Relaxed structures: Sn

A uniaxial stress strained pure Sn along [110]. Positive strain is tensile. The atoms and the rest of the lattice relaxed, so that the only stress is the imposed one.

Sn (Fd-3m), -1% uniaxial strain along [110], relaxed in r2SCAN (VASP):
{"group": "Imma", "cell": {"a": 4.598, "b": 4.647, "c": 6.597}, "sites": [["Sn", "4e", 0, 0.25, 0.3759]]}

Sn (Fd-3m), -1% uniaxial strain along [110], relaxed in PBEsol (Quantum ESPRESSO):
{"group": "Imma", "cell": {"a": 4.571, "b": 4.624, "c": 6.559}, "sites": [["Sn", "4e", 0, 0.25, 0.3762]]}

Sn (Fd-3m), -2% uniaxial strain along [110], relaxed in r2SCAN (VASP):
{"group": "Imma", "cell": {"a": 4.551, "b": 4.651, "c": 6.626}, "sites": [["Sn", "4e", 0, 0.25, 0.3768]]}

Sn (Fd-3m), -2% uniaxial strain along [110], relaxed in PBEsol (Quantum ESPRESSO):
{"group": "Imma", "cell": {"a": 4.524, "b": 4.631, "c": 6.59}, "sites": [["Sn", "4e", 0, 0.25, 0.3773]]}

Sn (Fd-3m), -3% uniaxial strain along [110], relaxed in r2SCAN (VASP):
{"group": "Imma", "cell": {"a": 4.505, "b": 4.657, "c": 6.656}, "sites": [["Sn", "4e", 0, 0.25, 0.3778]]}

Sn (Fd-3m), -3% uniaxial strain along [110], relaxed in PBEsol (Quantum ESPRESSO):
{"group": "Imma", "cell": {"a": 4.478, "b": 4.637, "c": 6.622}, "sites": [["Sn", "4e", 0, 0.25, 0.3783]]}

Sn (Fd-3m), -3% uniaxial strain along [110], other dimensions held, relaxed in r2SCAN (VASP):
{"group": "Imma", "cell": {"a": 4.505, "b": 4.644, "c": 6.568}, "sites": [["Sn", "4e", 0, 0.25, 0.3775]]}

Sn (Fd-3m), -3% uniaxial strain along [110], other dimensions held, relaxed in PBEsol (Quantum ESPRESSO):
{"group": "Imma", "cell": {"a": 4.478, "b": 4.617, "c": 6.529}, "sites": [["Sn", "4e", 0, 0.25, 0.378]]}
